Crystal record: Y2TaAsO8 (Cm)

This crystal was modelled from La2TaPO8 (Cm; itself made from LaTaO4 by substitution) by replacing La by Ce, then replacing Ce by Y, then replacing P by As.

How was it computed?
The geometry is from PBE (420 eV cutoff) under symmetry constraints. Single-point runs followed with the hybrid HSEsol. Values from the machine-learned potential MACE-MPA-0 follow a separate relaxation.

Computing times, on virtual CPUs of a shared Intel Xeon (Granite Rapids) server
Method | k-points | One run
PBE | 7×7×5 | 2.6 min on 1 CPU
r2SCAN | 7×7×5 | 3.3 min on 1 CPU
HSEsol | 4×4×3 | 6.9 min on 1 CPU
MACE-MPA-0 | n/a | under 1 s on 1 CPU
One run is the wall time to compute the 12-atom cell from scratch, at fixed geometry with those k-points, plus any analysis of its bands, orbitals and charges, which differs between methods.

A machine-learned potential finds that this structure, once disturbed, distorts and gains at least 16 meV per atom.

What does the calculation predict?
Band gap (eV): PBE gives 2.57, HSEsol gives 4.17
Formation energy (eV/atom): PBE gives −2.659, MACE-MPA-0 gives −2.834
Volume per atom (Å³): PBE gives 12.44, MACE-MPA-0 gives 12.53
Bulk modulus (GPa): MACE-MPA-0 gives 145
Harmonic-mean electron mass (m_e): PBE gives 1.462

In PBE the gap is indirect; the valence edge is mainly O p; the conduction edge is mainly O p and As s.

What is known of its stability?
At 0 K, MACE-MPA-0 finds no imaginary vibration in a supercell of 24 atoms.

Where are the atoms?
The crystal is monoclinic (Cm). Its primitive cell in POSCAR format:
Y2TaAsO8
1.0
7.3829 -1.9033 0.2114
7.3829 1.9033 0.2114
0.1778 0 5.318
O As Y Ta
8 1 2 1
Direct
0.0941 0.0941 0.7645
0.8999 0.8999 0.2749
0.5127 0.5127 0.0518
0.4644 0.4644 0.5546
0.3027 0.3027 0.4486
0.7041 0.7041 0.8933
0.3386 0.3386 0.9692
0.6506 0.6506 0.3903
0.4109 0.4109 0.2373
0.1934 0.1934 0.1509
0.8435 0.8435 0.6904
0.5853 0.5853 0.7075